Relaxed structures: KInP2S7

One point defect at a time was put into KInP2S7: S vacancy (site 2 of 4); S vacancy (site 4 of 4). The perfect cell has 33 atoms. Its lattice was held, and the atoms relaxed.

KInP2S7 (C2), relaxed in PBE (VASP):
{"group": "C2", "cell": {"a": 8.908, "b": 10.147, "c": 6.805, "beta": 102.74}, "sites": [["In", "2a", 0, 0.5109, 0], ["K", "2b", 0, 0.987, 0.5], ["P", "4c", 0.2061, 0.8478, 0.0828], ["S", "2a", 0, 0.9671, 0], ["S", "4c", 0.1582, 0.4723, 0.7208], ["S", "4c", 0.1656, 0.6858, 0.2415], ["S", "4c", 0.2065, 0.3209, 0.1647]]}

A neutral S vacancy (site 2 of 4) in KInP2S7 (C2), 33-atom cell, relaxed in PBE (VASP):
32
Lattice="-7.6441 0 -6.3634 0 -10.1467 0 -5.7089 5.0734 6.8495" pbc="T T T"
S -6.53 -3.107 -4.815
K -8.256 -0.089 -3.043
S -2.747 -0.309 -1.728
S -7.096 -5.364 -1.622
S -11.579 -0.263 -1.409
S -10.085 -3.143 -1.208
S -5.894 -8.395 -1.06
S -1.585 -6.97 -1.014
S -6.02 -1.808 -1.022
S -10.536 3.212 -0.733
P -1.706 -1.562 -0.532
P -6.184 -6.564 -0.249
P -10.58 -1.461 -0.104
In -0.026 -4.985 0.01
S -4.377 -5.463 0.108
In -8.98 -5.03 0.161
S -8.787 -0.415 0.331
In -4.52 -0.113 0.312
P -7.265 -2.021 0.628
P -2.698 -6.736 0.663
P -11.641 3.576 0.935
S -2.693 -1.902 1.205
S -7.261 -6.459 1.509
S -11.669 -1.717 1.585
S -3.304 1.787 1.739
S -1.745 -5.467 1.942
S -10.668 -5.268 2.169
S -6.156 -1.134 2.162
K -5.135 -4.307 3.401
K -9.524 0.477 3.61
S -6.855 1.854 5.258
S -5.703 4.768 6.736

A neutral S vacancy (site 4 of 4) in KInP2S7 (C2), 33-atom cell, relaxed in PBE (VASP):
32
Lattice="-7.6441 0 -6.3634 0 -10.1467 0 -5.7089 5.0734 6.8495" pbc="T T T"
S -7.588 -0.384 -6.149
S -6.309 -3.323 -4.851
K -3.927 -5.554 -3.102
K -8.316 0.526 -2.918
S -2.526 -0.222 -1.773
S -5.477 -8.267 -1.477
S -11.654 -0.245 -1.476
S -10.055 -3.078 -1.426
S -7.26 -5.705 -1.273
S -1.666 -6.836 -0.98
S -6.144 -1.856 -0.943
S -10.697 3.241 -0.895
P -1.675 -1.525 -0.471
P -10.658 -1.498 -0.246
P -6.149 -6.949 0.015
In -0.04 -4.967 0.014
In -4.432 0.086 0.043
In -9.054 -4.764 0.171
S -4.503 -5.456 0.267
S -8.94 -0.305 0.301
P -2.758 -6.589 0.732
P -7.193 -1.515 0.739
P -11.568 3.41 0.898
S -2.881 -1.799 1.135
S -11.714 -1.921 1.416
S -3.295 1.851 1.716
S -7.792 -3.143 1.84
S -1.696 -5.4 2.01
S -6.242 -0.207 1.965
S -10.41 4.575 2.144
K -5.052 -4.775 3.653
S -6.818 1.917 5.309
